Crystal record: MgIrZn (Amm2)

The starting structure is a calculated one from the Open Quantum Materials Database.

The geometry is from PBEsol (VASP, 450 eV cutoff) under symmetry constraints. Values from the machine-learned potential PET-OMat-S follow a separate relaxation.

Computing times, on virtual CPUs of a shared Intel Xeon server
Method | k-points | One run
PBEsol (VASP) | 11×8×11 | 2.1 min on 1 CPU
r2SCAN (VASP) | 11×8×11 | 6.2 min on 2 CPUs
MGGAC (VASP) | 11×8×11 | 4.9 min on 2 CPUs
PET-OMat-S | n/a | under 1 s on 1 CPU
One run is the wall time to compute the 6-atom cell from scratch, at fixed geometry with those k-points, plus any analysis of its bands, orbitals and charges, which differs between methods.

The density of states is a broadened average over interpolated bands, and can be 20% or more from the value at the Fermi level itself.

The crystal is orthorhombic (Amm2). Its primitive cell in POSCAR format:
MgIrZn
1.0
0 -3.0332 0
4.28 0 0
0 1.5166 6.7053
Mg Zn Ir
2 2 2
Direct
0.0006 0 0.0013
0.7968 0.5 0.5937
0.331 0 0.662
0.1233 0.5 0.2466
0.6699 0 0.3399
0.4604 0.5 0.9207

At 0 K, PET-OMat-S finds no imaginary vibration in a supercell of 24 atoms.

Property | Method and value
Formation energy (eV/atom) | PBEsol gives −0.288, PET-OMat-S gives −0.316
Volume per atom (Å³) | PBEsol gives 14.51, PET-OMat-S gives 15.07
Bulk modulus (GPa) | PET-OMat-S gives 126
Density of states within 0.4 eV of E_F (states/eV per atom) | PBEsol gives 0.29

It has no band gap in PBEsol.